Computed properties of CaLuNi2As2 (P-3m1)

CaLuNi2As2 was modelled from CaYNi2As2 (P-3m1) by replacing Y by Lu.

Structure relaxed by r2SCAN in our DFT code. Relaxed separately: PBEsol (our DFT code).

Computing times, on virtual CPUs of a shared AMD EPYC server
Method | k-points | One run
r2SCAN (our DFT code) | 11×11×5 | 55 s on 1 CPU
PBEsol (our DFT code) | 11×11×5 | 37 s on 1 CPU
MS2 (VASP) | 11×11×5 | not given
MS1 (VASP) | 11×11×5 | not given
HSE03+SOC (our DFT code) | 9×9×4 | 3.4 min on 16 CPUs
HSE06 (our DFT code) | 9×9×4 | 52 s on 6 CPUs
PBEsol+DMFT (w2dynamics) | 12×12×6 | not given
One run is the wall time to compute the 6-atom cell from scratch, at fixed geometry with those k-points, plus any analysis of its bands, orbitals and charges, which differs between methods. DMFT's k-points and times are for primitive cells, which can have fewer atoms, and one run covers its bands and all the iterations of its loop.

The properties listed below are for a state with no moment on Ni. The plasma energy is the unscreened one, from the bands' slopes on the Fermi surface, which was sampled on a fine grid of its own, and not on the k-mesh. It is not the plasmon's energy, which is shifted by transitions between bands. Among metals that have been measured, Drude fits to optical data mostly come within 10% of such values for simple and noble metals. They are up to about 40% lower for transition metals and their compounds, and lower still for strongly correlated ones. The mean over directions is a root mean square, and can be far from the value in any one direction: here the values in the basal plane and along c differ by a factor of up to 9.6. In so anisotropic a metal, the value for the direction that conducts least is rough, and can be off twofold or more. The resistivity is only the part that phonons cause in a perfect, ordered crystal, by the Boltzmann equation with harmonic phonons and no thermal expansion. In tests, half of 74 compounds measured 1.1 to 2 times r2SCAN's value, or 1.2 to 2.1 times PBEsol's, in part from their defects. A quarter measured more, carbides often several times as much, and a few about a third less than was computed. The mean over directions is the inverse of the mean conductivity, and is near a polycrystal's value.

The crystal is trigonal (P-3m1). Its primitive cell in extended XYZ format, in Å:
6
Lattice="3.9873 0 0 -1.9937 3.4531 0 0 0 7.9412" pbc="T T T"
Ca 0 0 0
Ni 0 2.302 2.154
Ni 1.994 1.151 5.787
As 0 2.302 5.88
As 1.994 1.151 2.061
Lu 0 0 3.971

At 0 K, r2SCAN finds no imaginary vibration in a supercell of 192 atoms.

Property | Method and value
Formation energy (eV/atom) | r2SCAN gives −1.022, PBEsol gives −0.942
Volume per atom (Å³) | r2SCAN gives 18.22, PBEsol gives 17.81
Resistivity from phonons at 300 K (mean over directions), in μΩ cm | r2SCAN gives 17.5, PBEsol gives 20.4
Drude plasma energy (mean over directions), in eV | r2SCAN gives 3.62, PBEsol gives 3.60

It has no band gap in r2SCAN. It has none in HSE03+SOC or HSE06 either. Dynamical mean-field theory (PBEsol+DMFT in w2dynamics; U = 8.5 eV and J = 0.93 eV on Ni d; a static U of 2 eV on As p; no 4f states) describes the paramagnet at 600 K. Such results depend on U and J, and some true Mott insulators stay metals. The paramagnet is a Fermi liquid. It has a mass enhancement of 1.2 and no large unscreened d moment.